Crystal record: Sr4Al2C (I41/amd)

Sr4Al2C was built from Sr4In2N (I41/amd) by replacing N by C, then replacing In by Al.

r2SCAN: meta-GGA DFT (VASP), gave the structure
PBEsol: plane-wave DFT (VASP), relaxed for itself
SevenNet-l3i5: machine-learned potential, relaxed for itself

Computing times, on virtual CPUs of a shared Intel Xeon server
Method | k-points | One run
r2SCAN (VASP) | 6×6×6 | 2.7 min on 16 CPUs
PBEsol (VASP) | 6×6×6 | 1.8 min on 8 CPUs
MS-PBEl (VASP) | 6×6×6 | 9 min on 4 CPUs
SevenNet-l3i5 | n/a | under 1 s on 1 CPU
One run is the wall time to compute the 14-atom cell from scratch, at fixed geometry with those k-points, plus any analysis of its bands, orbitals and charges, which differs between methods.

A machine-learned potential finds that this structure, once disturbed, distorts and gains at least 15 meV per atom. The formation energy's elemental references include diamond-cubic C. The density of states is a broadened average over interpolated bands, and can be 20% or more from the value at the Fermi level itself.

{"space_group": "I41/amd (No. 141, origin choice 1)", "abc_angstrom": [5.245, 5.245, 31.768], "angles": [90, 90, 90], "sites": [["C", "4b", 0, 0, 0.5], ["Sr", "8e", 0, 0, 0.2536], ["Sr", "8e", 0, 0, 0.4163], ["Al", "8e", 0, 0, 0.0974]]}

Method | Formation energy (eV/atom) | Volume per atom (Å³) | Bulk modulus (GPa) | Density of states within 0.4 eV of E_F (states/eV per atom)
r2SCAN | 0.121 | 31.21 | n/a | 0.86
PBEsol | 0.183 | 29.99 | n/a | 0.91
SevenNet-l3i5 | 0.136 | 30.73 | 34 | n/a

It has no band gap in r2SCAN, and the states at the Fermi level are mainly C p, Sr d and Al p.

At 0 K, SevenNet-l3i5 finds it unstable, with imaginary vibration in a supercell of 56 atoms (down to 47i cm⁻¹). In r2SCAN it is unstable against its elements.